Relaxed structures: Zr2Ti3N5

Hydrostatic pressure was applied to Zr2Ti3N5. The atoms and the lattice relaxed at each pressure.

Zr2Ti3N5 (C2/m), at 1.5 GPa, relaxed in r2SCAN (VASP):
{"group": "C2/m", "cell": {"a": 10.302, "b": 3.103, "c": 7.599, "beta": 119.42}, "sites": [["N", "2c", 0, 0, 0.5], ["N", "4i", 0.1039, 0.5, 0.9074], ["N", "4i", 0.2028, 0, 0.2892], ["Ti", "2a", 0, 0, 0], ["Ti", "4i", 0.2079, 0, 0.8139], ["Zr", "4i", 0.0958, 0.5, 0.3912]]}

Zr2Ti3N5 (C2/m), at 1.5 GPa, relaxed in PBEsol (Quantum ESPRESSO):
{"group": "C2/m", "cell": {"a": 10.211, "b": 3.077, "c": 7.538, "beta": 119.47}, "sites": [["N", "2c", 0, 0, 0.5], ["N", "4i", 0.1041, 0.5, 0.9084], ["N", "4i", 0.2026, 0, 0.2874], ["Ti", "2a", 0, 0, 0], ["Ti", "4i", 0.206, 0, 0.8122], ["Zr", "4i", 0.097, 0.5, 0.3923]]}

Zr2Ti3N5 (C2/m), at 3 GPa, relaxed in r2SCAN (VASP):
{"group": "C2/m", "cell": {"a": 10.283, "b": 3.097, "c": 7.585, "beta": 119.43}, "sites": [["N", "2c", 0, 0, 0.5], ["N", "4i", 0.1039, 0.5, 0.9075], ["N", "4i", 0.2029, 0, 0.289], ["Ti", "2a", 0, 0, 0], ["Ti", "4i", 0.2076, 0, 0.8136], ["Zr", "4i", 0.096, 0.5, 0.3913]]}

Zr2Ti3N5 (C2/m), at 3 GPa, relaxed in PBEsol (Quantum ESPRESSO):
{"group": "C2/m", "cell": {"a": 10.193, "b": 3.071, "c": 7.525, "beta": 119.47}, "sites": [["N", "2c", 0, 0, 0.5], ["N", "4i", 0.1041, 0.5, 0.9085], ["N", "4i", 0.2027, 0, 0.2872], ["Ti", "2a", 0, 0, 0], ["Ti", "4i", 0.2057, 0, 0.8119], ["Zr", "4i", 0.0971, 0.5, 0.3924]]}

Zr2Ti3N5 (C2/m), at 4.5 GPa, relaxed in r2SCAN (VASP):
{"group": "C2/m", "cell": {"a": 10.265, "b": 3.092, "c": 7.571, "beta": 119.43}, "sites": [["N", "2c", 0, 0, 0.5], ["N", "4i", 0.1039, 0.5, 0.9076], ["N", "4i", 0.2029, 0, 0.2888], ["Ti", "2a", 0, 0, 0], ["Ti", "4i", 0.2073, 0, 0.8134], ["Zr", "4i", 0.0962, 0.5, 0.3915]]}

Zr2Ti3N5 (C2/m), at 4.5 GPa, relaxed in PBEsol (Quantum ESPRESSO):
{"group": "C2/m", "cell": {"a": 10.175, "b": 3.066, "c": 7.512, "beta": 119.48}, "sites": [["N", "2c", 0, 0, 0.5], ["N", "4i", 0.1041, 0.5, 0.9086], ["N", "4i", 0.2027, 0, 0.2871], ["Ti", "2a", 0, 0, 0], ["Ti", "4i", 0.2054, 0, 0.8117], ["Zr", "4i", 0.0972, 0.5, 0.3924]]}
